Relaxed structures: Cs2PbCl6

A uniaxial stress strained Cs2PbCl6 along [111]. Positive strain is tensile. The atoms and the rest of the lattice relaxed, so that the only stress is the imposed one.

Cs2PbCl6 (Fm-3m), +0.75% uniaxial strain along [111], relaxed in PBE (VASP):
{"group": "R-3m", "cell": {"a": 7.643, "c": 18.896}, "sites": [["Cl", "18h", 0.016, 0.508, 0.7454], ["Cs", "6c", 0, 0, 0.2495], ["Pb", "3a", 0, 0, 0]]}

Cs2PbCl6 (Fm-3m), +1.5% uniaxial strain along [111], relaxed in PBE (VASP):
{"group": "R-3m", "cell": {"a": 7.629, "c": 19.037}, "sites": [["Cl", "18h", 0.0155, 0.5078, 0.7449], ["Cs", "6c", 0, 0, 0.249], ["Pb", "3a", 0, 0, 0]]}

Cs2PbCl6 (Fm-3m), +2.25% uniaxial strain along [111], relaxed in PBE (VASP):
{"group": "R-3m", "cell": {"a": 7.617, "c": 19.178}, "sites": [["Cl", "18h", 0.0151, 0.5076, 0.7444], ["Cs", "6c", 0, 0, 0.2487], ["Pb", "3a", 0, 0, 0]]}

Cs2PbCl6 (Fm-3m), +2.25% uniaxial strain along [111], other dimensions held, relaxed in PBE (VASP):
{"group": "R-3m", "cell": {"a": 7.657, "c": 19.178}, "sites": [["Cl", "18h", 0.0166, 0.5083, 0.7444], ["Cs", "6c", 0, 0, 0.249], ["Pb", "3a", 0, 0, 0]]}
